Relaxed structures: Ti6Nb2VZn3

Biaxial strain was applied to Ti6Nb2VZn3 in the (001) plane. Positive strain is tensile. Indices refer to the conventional cell of the ordered crystal (Cmmm). On the tetragonal axes of the simpler crystal in which Nb and V aren't told apart, (001) is of the type {001}. The atoms and the rest of the lattice relaxed, so that the only stress is the imposed one.

Ti6Nb2VZn3 (Cmmm), relaxed in r2SCAN (our DFT code):
{"group": "Cmmm", "cell": {"a": 4.543, "b": 13.661, "c": 6.209}, "sites": [["Nb", "4i", 0, 0.3355, 0], ["Ti", "4l", 0, 0.5, 0.2469], ["Ti", "8n", 0, 0.163, 0.2457], ["V", "2a", 0, 0, 0], ["Zn", "2d", 0, 0, 0.5], ["Zn", "4j", 0, 0.3307, 0.5]]}

Ti6Nb2VZn3 (Cmmm), relaxed in vdW-DF-cx (VASP):
{"group": "Cmmm", "cell": {"a": 4.544, "b": 13.667, "c": 6.076}, "sites": [["Nb", "4i", 0, 0.3349, 0], ["Ti", "4l", 0, 0.5, 0.2461], ["Ti", "8n", 0, 0.1628, 0.2454], ["V", "2a", 0, 0, 0], ["Zn", "2d", 0, 0, 0.5], ["Zn", "4j", 0, 0.3308, 0.5]]}

Ti6Nb2VZn3 (Cmmm), relaxed in SOGGA11 (VASP):
{"group": "Cmmm", "cell": {"a": 4.62, "b": 13.901, "c": 6.346}, "sites": [["Nb", "4i", 0, 0.1641, 0], ["Ti", "4k", 0, 0, 0.2413], ["Ti", "8n", 0, 0.3353, 0.2403], ["V", "2b", 0, 0.5, 0], ["Zn", "2c", 0, 0.5, 0.5], ["Zn", "4j", 0, 0.1685, 0.5]]}

Ti6Nb2VZn3 (Cmmm), relaxed in r2SCAN+SOC (our DFT code):
{"group": "Cmmm", "cell": {"a": 4.544, "b": 13.67, "c": 6.201}, "sites": [["Nb", "4i", 0, 0.3354, 0], ["Ti", "4l", 0, 0.5, 0.2466], ["Ti", "8n", 0, 0.1629, 0.2455], ["V", "2a", 0, 0, 0], ["Zn", "2d", 0, 0, 0.5], ["Zn", "4j", 0, 0.3307, 0.5]]}

Ti6Nb2VZn3 (Cmmm), relaxed in HSE06 (our DFT code):
{"group": "Cmmm", "cell": {"a": 4.511, "b": 13.56, "c": 6.374}, "sites": [["Nb", "4i", 0, 0.3358, 0], ["Ti", "4l", 0, 0.5, 0.2417], ["Ti", "8n", 0, 0.1622, 0.2402], ["V", "2a", 0, 0, 0], ["Zn", "2d", 0, 0, 0.5], ["Zn", "4j", 0, 0.3304, 0.5]]}

Ti6Nb2VZn3 (Cmmm), relaxed in HISS (our DFT code):
{"group": "Cmmm", "cell": {"a": 4.488, "b": 13.369, "c": 6.488}, "sites": [["Nb", "4i", 0, 0.3343, 0], ["Ti", "4l", 0, 0.5, 0.2498], ["Ti", "8n", 0, 0.1597, 0.2431], ["V", "2a", 0, 0, 0], ["Zn", "2d", 0, 0, 0.5], ["Zn", "4j", 0, 0.3293, 0.5]]}

Ti6Nb2VZn3 (Cmmm), -2.4% biaxial strain in the (001) plane, relaxed in r2SCAN (our DFT code):
{"group": "Cmmm", "cell": {"a": 4.434, "b": 13.336, "c": 6.43}, "sites": [["Nb", "4i", 0, 0.1639, 0], ["Ti", "4k", 0, 0, 0.2482], ["Ti", "8n", 0, 0.3369, 0.2462], ["V", "2b", 0, 0.5, 0], ["Zn", "2c", 0, 0.5, 0.5], ["Zn", "4j", 0, 0.1694, 0.5]]}

Ti6Nb2VZn3 (Cmmm), -2.4% biaxial strain in the (001) plane, relaxed in PBEsol (our DFT code):
{"group": "Cmmm", "cell": {"a": 4.42, "b": 13.298, "c": 6.267}, "sites": [["Nb", "4i", 0, 0.1644, 0], ["Ti", "4k", 0, 0, 0.2466], ["Ti", "8n", 0, 0.337, 0.2454], ["V", "2b", 0, 0.5, 0], ["Zn", "2c", 0, 0.5, 0.5], ["Zn", "4j", 0, 0.1693, 0.5]]}

Ti6Nb2VZn3 (Cmmm), -2.4% biaxial strain in the (001) plane, relaxed in SOGGA11 (VASP):
{"group": "Cmmm", "cell": {"a": 4.509, "b": 13.567, "c": 6.573}, "sites": [["Nb", "4i", 0, 0.1637, 0], ["Ti", "4k", 0, 0, 0.2421], ["Ti", "8n", 0, 0.3352, 0.2406], ["V", "2b", 0, 0.5, 0], ["Zn", "2c", 0, 0.5, 0.5], ["Zn", "4j", 0, 0.1685, 0.5]]}

Ti6Nb2VZn3 (Cmmm), -2.4% biaxial strain in the (001) plane, relaxed in r2SCAN+SOC (our DFT code):
{"group": "Cmmm", "cell": {"a": 4.435, "b": 13.343, "c": 6.426}, "sites": [["Nb", "4i", 0, 0.336, 0], ["Ti", "4l", 0, 0.5, 0.2482], ["Ti", "8n", 0, 0.163, 0.2462], ["V", "2a", 0, 0, 0], ["Zn", "2d", 0, 0, 0.5], ["Zn", "4j", 0, 0.3306, 0.5]]}

Ti6Nb2VZn3 (Cmmm), -2.4% biaxial strain in the (001) plane, relaxed in HSE06 (our DFT code):
{"group": "Cmmm", "cell": {"a": 4.403, "b": 13.235, "c": 6.604}, "sites": [["Nb", "4i", 0, 0.3357, 0], ["Ti", "4l", 0, 0.5, 0.2443], ["Ti", "8n", 0, 0.1623, 0.2422], ["V", "2a", 0, 0, 0], ["Zn", "2d", 0, 0, 0.5], ["Zn", "4j", 0, 0.3305, 0.5]]}

Ti6Nb2VZn3 (Cmmm), -2.4% biaxial strain in the (001) plane, relaxed in HISS (our DFT code):
{"group": "Cmmm", "cell": {"a": 4.381, "b": 13.05, "c": 6.749}, "sites": [["Nb", "4i", 0, 0.3435, 0], ["Ti", "4l", 0, 0.5, 0.2689], ["Ti", "8n", 0, 0.1603, 0.2451], ["V", "2a", 0, 0, 0], ["Zn", "2d", 0, 0, 0.5], ["Zn", "4j", 0, 0.3269, 0.5]]}

Ti6Nb2VZn3 (Cmmm), -1.2% biaxial strain in the (001) plane, relaxed in r2SCAN (our DFT code):
{"group": "Cmmm", "cell": {"a": 4.489, "b": 13.5, "c": 6.311}, "sites": [["Nb", "4i", 0, 0.3358, 0], ["Ti", "4l", 0, 0.5, 0.2474], ["Ti", "8n", 0, 0.1631, 0.246], ["V", "2a", 0, 0, 0], ["Zn", "2d", 0, 0, 0.5], ["Zn", "4j", 0, 0.3307, 0.5]]}

Ti6Nb2VZn3 (Cmmm), -1.2% biaxial strain in the (001) plane, relaxed in PBEsol (our DFT code):
{"group": "Cmmm", "cell": {"a": 4.475, "b": 13.461, "c": 6.161}, "sites": [["Nb", "4i", 0, 0.1647, 0], ["Ti", "4k", 0, 0, 0.2463], ["Ti", "8n", 0, 0.337, 0.2454], ["V", "2b", 0, 0.5, 0], ["Zn", "2c", 0, 0.5, 0.5], ["Zn", "4j", 0, 0.1692, 0.5]]}

Ti6Nb2VZn3 (Cmmm), -1.2% biaxial strain in the (001) plane, relaxed in SOGGA11 (VASP):
{"group": "Cmmm", "cell": {"a": 4.564, "b": 13.734, "c": 6.457}, "sites": [["Nb", "4i", 0, 0.3361, 0], ["Ti", "4l", 0, 0.5, 0.2417], ["Ti", "8n", 0, 0.1648, 0.2405], ["V", "2a", 0, 0, 0], ["Zn", "2d", 0, 0, 0.5], ["Zn", "4j", 0, 0.3315, 0.5]]}

Ti6Nb2VZn3 (Cmmm), -1.2% biaxial strain in the (001) plane, relaxed in r2SCAN+SOC (our DFT code):
{"group": "Cmmm", "cell": {"a": 4.489, "b": 13.507, "c": 6.307}, "sites": [["Nb", "4i", 0, 0.1643, 0], ["Ti", "4k", 0, 0, 0.2473], ["Ti", "8n", 0, 0.337, 0.2458], ["V", "2b", 0, 0.5, 0], ["Zn", "2c", 0, 0.5, 0.5], ["Zn", "4j", 0, 0.1694, 0.5]]}

Ti6Nb2VZn3 (Cmmm), -1.2% biaxial strain in the (001) plane, relaxed in HSE06 (our DFT code):
{"group": "Cmmm", "cell": {"a": 4.457, "b": 13.398, "c": 6.486}, "sites": [["Nb", "4i", 0, 0.1644, 0], ["Ti", "4k", 0, 0, 0.2426], ["Ti", "8n", 0, 0.3377, 0.2409], ["V", "2b", 0, 0.5, 0], ["Zn", "2c", 0, 0.5, 0.5], ["Zn", "4j", 0, 0.1695, 0.5]]}

Ti6Nb2VZn3 (Cmmm), -1.2% biaxial strain in the (001) plane, relaxed in HISS (our DFT code):
{"group": "Cmmm", "cell": {"a": 4.435, "b": 13.21, "c": 6.599}, "sites": [["Nb", "4i", 0, 0.3346, 0], ["Ti", "4l", 0, 0.5, 0.2513], ["Ti", "8n", 0, 0.16, 0.2444], ["V", "2a", 0, 0, 0], ["Zn", "2d", 0, 0, 0.5], ["Zn", "4j", 0, 0.3291, 0.5]]}

Ti6Nb2VZn3 (Cmmm), +1.2% biaxial strain in the (001) plane, relaxed in r2SCAN (our DFT code):
{"group": "Cmmm", "cell": {"a": 4.598, "b": 13.828, "c": 6.108}, "sites": [["Nb", "4i", 0, 0.1648, 0], ["Ti", "4k", 0, 0, 0.246], ["Ti", "8n", 0, 0.3371, 0.2451], ["V", "2b", 0, 0.5, 0], ["Zn", "2c", 0, 0.5, 0.5], ["Zn", "4j", 0, 0.1692, 0.5]]}

Ti6Nb2VZn3 (Cmmm), +1.2% biaxial strain in the (001) plane, relaxed in PBEsol (our DFT code):
{"group": "Cmmm", "cell": {"a": 4.583, "b": 13.788, "c": 5.976}, "sites": [["Nb", "4i", 0, 0.3349, 0], ["Ti", "4l", 0, 0.5, 0.2452], ["Ti", "8n", 0, 0.1631, 0.2448], ["V", "2a", 0, 0, 0], ["Zn", "2d", 0, 0, 0.5], ["Zn", "4j", 0, 0.3311, 0.5]]}

Ti6Nb2VZn3 (Cmmm), +1.2% biaxial strain in the (001) plane, relaxed in SOGGA11 (VASP):
{"group": "Cmmm", "cell": {"a": 4.675, "b": 14.068, "c": 6.244}, "sites": [["Nb", "4i", 0, 0.3358, 0], ["Ti", "4l", 0, 0.5, 0.2406], ["Ti", "8n", 0, 0.1649, 0.2402], ["V", "2a", 0, 0, 0], ["Zn", "2d", 0, 0, 0.5], ["Zn", "4j", 0, 0.3322, 0.5]]}

Ti6Nb2VZn3 (Cmmm), +1.2% biaxial strain in the (001) plane, relaxed in r2SCAN+SOC (our DFT code):
{"group": "Cmmm", "cell": {"a": 4.599, "b": 13.835, "c": 6.102}, "sites": [["Nb", "4i", 0, 0.1649, 0], ["Ti", "4k", 0, 0, 0.2459], ["Ti", "8n", 0, 0.3372, 0.245], ["V", "2b", 0, 0.5, 0], ["Zn", "2c", 0, 0.5, 0.5], ["Zn", "4j", 0, 0.1693, 0.5]]}

Ti6Nb2VZn3 (Cmmm), +1.2% biaxial strain in the (001) plane, relaxed in HSE06 (our DFT code):
{"group": "Cmmm", "cell": {"a": 4.566, "b": 13.723, "c": 6.258}, "sites": [["Nb", "4i", 0, 0.3351, 0], ["Ti", "4l", 0, 0.5, 0.2413], ["Ti", "8n", 0, 0.1616, 0.2399], ["V", "2a", 0, 0, 0], ["Zn", "2d", 0, 0, 0.5], ["Zn", "4j", 0, 0.3301, 0.5]]}

Ti6Nb2VZn3 (Cmmm), +1.2% biaxial strain in the (001) plane, relaxed in HISS (our DFT code):
{"group": "Cmmm", "cell": {"a": 4.542, "b": 13.531, "c": 6.383}, "sites": [["Nb", "4i", 0, 0.1657, 0], ["Ti", "4k", 0, 0, 0.2479], ["Ti", "8n", 0, 0.3404, 0.2417], ["V", "2b", 0, 0.5, 0], ["Zn", "2c", 0, 0.5, 0.5], ["Zn", "4j", 0, 0.1701, 0.5]]}

Ti6Nb2VZn3 (Cmmm), +2.4% biaxial strain in the (001) plane, relaxed in r2SCAN (our DFT code):
{"group": "Cmmm", "cell": {"a": 4.652, "b": 13.992, "c": 6.017}, "sites": [["Nb", "4i", 0, 0.3348, 0], ["Ti", "4l", 0, 0.5, 0.2452], ["Ti", "8n", 0, 0.1628, 0.2446], ["V", "2a", 0, 0, 0], ["Zn", "2d", 0, 0, 0.5], ["Zn", "4j", 0, 0.3309, 0.5]]}

Ti6Nb2VZn3 (Cmmm), +2.4% biaxial strain in the (001) plane, relaxed in PBEsol (our DFT code):
{"group": "Cmmm", "cell": {"a": 4.638, "b": 13.952, "c": 5.897}, "sites": [["Nb", "4i", 0, 0.3347, 0], ["Ti", "4l", 0, 0.5, 0.2448], ["Ti", "8n", 0, 0.1631, 0.2446], ["V", "2a", 0, 0, 0], ["Zn", "2d", 0, 0, 0.5], ["Zn", "4j", 0, 0.3311, 0.5]]}

Ti6Nb2VZn3 (Cmmm), +2.4% biaxial strain in the (001) plane, relaxed in vdW-DF-cx (VASP):
{"group": "Cmmm", "cell": {"a": 4.653, "b": 13.995, "c": 5.908}, "sites": [["Nb", "4i", 0, 0.3346, 0], ["Ti", "4l", 0, 0.5, 0.2449], ["Ti", "8n", 0, 0.1629, 0.2447], ["V", "2a", 0, 0, 0], ["Zn", "2d", 0, 0, 0.5], ["Zn", "4j", 0, 0.331, 0.5]]}

Ti6Nb2VZn3 (Cmmm), +2.4% biaxial strain in the (001) plane, relaxed in SOGGA11 (VASP):
{"group": "Cmmm", "cell": {"a": 4.731, "b": 14.235, "c": 6.149}, "sites": [["Nb", "4i", 0, 0.1644, 0], ["Ti", "4k", 0, 0, 0.2405], ["Ti", "8n", 0, 0.3352, 0.2402], ["V", "2b", 0, 0.5, 0], ["Zn", "2c", 0, 0.5, 0.5], ["Zn", "4j", 0, 0.1681, 0.5]]}

Ti6Nb2VZn3 (Cmmm), +2.4% biaxial strain in the (001) plane, relaxed in r2SCAN+SOC (our DFT code):
{"group": "Cmmm", "cell": {"a": 4.653, "b": 13.999, "c": 6.013}, "sites": [["Nb", "4i", 0, 0.1651, 0], ["Ti", "4k", 0, 0, 0.2451], ["Ti", "8n", 0, 0.3372, 0.2446], ["V", "2b", 0, 0.5, 0], ["Zn", "2c", 0, 0.5, 0.5], ["Zn", "4j", 0, 0.1691, 0.5]]}

Ti6Nb2VZn3 (Cmmm), +2.4% biaxial strain in the (001) plane, relaxed in HSE06 (our DFT code):
{"group": "Cmmm", "cell": {"a": 4.62, "b": 13.886, "c": 6.144}, "sites": [["Nb", "4i", 0, 0.1662, 0], ["Ti", "4k", 0, 0, 0.2409], ["Ti", "8n", 0, 0.3393, 0.2393], ["V", "2b", 0, 0.5, 0], ["Zn", "2c", 0, 0.5, 0.5], ["Zn", "4j", 0, 0.1702, 0.5]]}

Ti6Nb2VZn3 (Cmmm), +2.4% biaxial strain in the (001) plane, relaxed in HISS (our DFT code):
{"group": "Cmmm", "cell": {"a": 4.596, "b": 13.692, "c": 6.284}, "sites": [["Nb", "4i", 0, 0.1657, 0], ["Ti", "4k", 0, 0, 0.2464], ["Ti", "8n", 0, 0.3403, 0.2408], ["V", "2b", 0, 0.5, 0], ["Zn", "2c", 0, 0.5, 0.5], ["Zn", "4j", 0, 0.1695, 0.5]]}

Ti6Nb2VZn3 (Cmmm), +2.4% biaxial strain in the (001) plane, other dimensions held, relaxed in r2SCAN (our DFT code):
{"group": "Cmmm", "cell": {"a": 4.652, "b": 13.992, "c": 6.206}, "sites": [["Nb", "4i", 0, 0.335, 0], ["Ti", "4l", 0, 0.5, 0.2436], ["Ti", "8n", 0, 0.1627, 0.2429], ["V", "2a", 0, 0, 0], ["Zn", "2d", 0, 0, 0.5], ["Zn", "4j", 0, 0.3308, 0.5]]}

Ti6Nb2VZn3 (Cmmm), +2.4% biaxial strain in the (001) plane, other dimensions held, relaxed in PBEsol (our DFT code):
{"group": "Cmmm", "cell": {"a": 4.638, "b": 13.952, "c": 6.063}, "sites": [["Nb", "4i", 0, 0.3348, 0], ["Ti", "4l", 0, 0.5, 0.243], ["Ti", "8n", 0, 0.163, 0.2428], ["V", "2a", 0, 0, 0], ["Zn", "2d", 0, 0, 0.5], ["Zn", "4j", 0, 0.3311, 0.5]]}

Ti6Nb2VZn3 (Cmmm), +2.4% biaxial strain in the (001) plane, other dimensions held, relaxed in SOGGA11 (VASP):
{"group": "Cmmm", "cell": {"a": 4.731, "b": 14.235, "c": 6.347}, "sites": [["Nb", "4i", 0, 0.1643, 0], ["Ti", "4k", 0, 0, 0.2379], ["Ti", "8n", 0, 0.3353, 0.2375], ["V", "2b", 0, 0.5, 0], ["Zn", "2c", 0, 0.5, 0.5], ["Zn", "4j", 0, 0.1682, 0.5]]}

Ti6Nb2VZn3 (Cmmm), +2.4% biaxial strain in the (001) plane, other dimensions held, relaxed in r2SCAN+SOC (our DFT code):
{"group": "Cmmm", "cell": {"a": 4.653, "b": 13.999, "c": 6.2}, "sites": [["Nb", "4i", 0, 0.165, 0], ["Ti", "4k", 0, 0, 0.2435], ["Ti", "8n", 0, 0.3373, 0.2429], ["V", "2b", 0, 0.5, 0], ["Zn", "2c", 0, 0.5, 0.5], ["Zn", "4j", 0, 0.1693, 0.5]]}

Ti6Nb2VZn3 (Cmmm), +2.4% biaxial strain in the (001) plane, other dimensions held, relaxed in HSE06 (our DFT code):
{"group": "Cmmm", "cell": {"a": 4.62, "b": 13.886, "c": 6.373}, "sites": [["Nb", "4i", 0, 0.165, 0], ["Ti", "4k", 0, 0, 0.2383], ["Ti", "8n", 0, 0.3385, 0.2372], ["V", "2b", 0, 0.5, 0], ["Zn", "2c", 0, 0.5, 0.5], ["Zn", "4j", 0, 0.1697, 0.5]]}

Ti6Nb2VZn3 (Cmmm), +2.4% biaxial strain in the (001) plane, other dimensions held, relaxed in HISS (our DFT code):
{"group": "Cmmm", "cell": {"a": 4.596, "b": 13.692, "c": 6.486}, "sites": [["Nb", "4i", 0, 0.166, 0], ["Ti", "4k", 0, 0, 0.2447], ["Ti", "8n", 0, 0.3405, 0.2392], ["V", "2b", 0, 0.5, 0], ["Zn", "2c", 0, 0.5, 0.5], ["Zn", "4j", 0, 0.1697, 0.5]]}
